Relaxed structures: BiSe

In BiSe, one Se atom in 18 (site 1 of 3) was replaced by S or Cl. All runs used one cell of 36 atoms, in which the atoms and the lattice relaxed.

S substituting for Se (site 1 of 3) in BiSe (P-3m1), 1 in 18, relaxed in r2SCAN+D3(BJ) (VASP):
{"group": "P31m", "cell": {"a": 7.281, "c": 23.384}, "sites": [["Bi", "1a", 0, 0, 0.1234], ["Bi", "1a", 0, 0, 0.8776], ["Bi", "2b", "1/3", "2/3", 0.1235], ["Bi", "2b", "1/3", "2/3", 0.8776], ["Bi", "3c", 0, 0.3315, 0.4608], ["Bi", "3c", 0, 0.3332, 0.7159], ["Bi", "3c", 0, 0.6649, 0.5365], ["Bi", "3c", 0, 0.6713, 0.2852], ["S", "1a", 0, 0, 0.3443], ["Se", "1a", 0, 0, 0.6498], ["Se", "2b", "1/3", "2/3", 0.3508], ["Se", "2b", "1/3", "2/3", 0.6498], ["Se", "3c", 0, 0.3334, 0.9421], ["Se", "3c", 0, 0.3362, 0.2055], ["Se", "3c", 0, 0.6666, 0.7957], ["Se", "3c", 0, 0.6676, 0.059]]}

S substituting for Se (site 1 of 3) in BiSe (P-3m1), 1 in 18, relaxed in PBE+D3(BJ) (GPAW):
{"group": "P31m", "cell": {"a": 7.282, "c": 22.604}, "sites": [["Bi", "1a", 0, 0, 0.1202], ["Bi", "1a", 0, 0, 0.8787], ["Bi", "2b", "1/3", "2/3", 0.1202], ["Bi", "2b", "1/3", "2/3", 0.8788], ["Bi", "3c", 0, 0.3283, 0.7131], ["Bi", "3c", 0, 0.3362, 0.4614], ["Bi", "3c", 0, 0.667, 0.2858], ["Bi", "3c", 0, 0.6698, 0.5414], ["S", "1a", 0, 0, 0.6503], ["Se", "1a", 0, 0, 0.3553], ["Se", "2b", "1/3", "2/3", 0.3553], ["Se", "2b", "1/3", "2/3", 0.6442], ["Se", "3c", 0, 0.3323, 0.9463], ["Se", "3c", 0, 0.3334, 0.2041], ["Se", "3c", 0, 0.6635, 0.7946], ["Se", "3c", 0, 0.6666, 0.0527]]}

Cl substituting for Se (site 1 of 3) in BiSe (P-3m1), 1 in 18, relaxed in r2SCAN+D3(BJ) (VASP):
{"group": "P31m", "cell": {"a": 7.345, "c": 23.201}, "sites": [["Bi", "1a", 0, 0, 0.1172], ["Bi", "1a", 0, 0, 0.8771], ["Bi", "2b", "1/3", "2/3", 0.1226], ["Bi", "2b", "1/3", "2/3", 0.8773], ["Bi", "3c", 0, 0.3332, 0.7158], ["Bi", "3c", 0, 0.3333, 0.4636], ["Bi", "3c", 0, 0.6496, 0.2827], ["Bi", "3c", 0, 0.6662, 0.5381], ["Cl", "1a", 0, 0, 0.3468], ["Se", "1a", 0, 0, 0.6502], ["Se", "2b", "1/3", "2/3", 0.3503], ["Se", "2b", "1/3", "2/3", 0.6502], ["Se", "3c", 0, 0.333, 0.9417], ["Se", "3c", 0, 0.342, 0.2068], ["Se", "3c", 0, 0.6664, 0.796], ["Se", "3c", 0, 0.6667, 0.058]]}
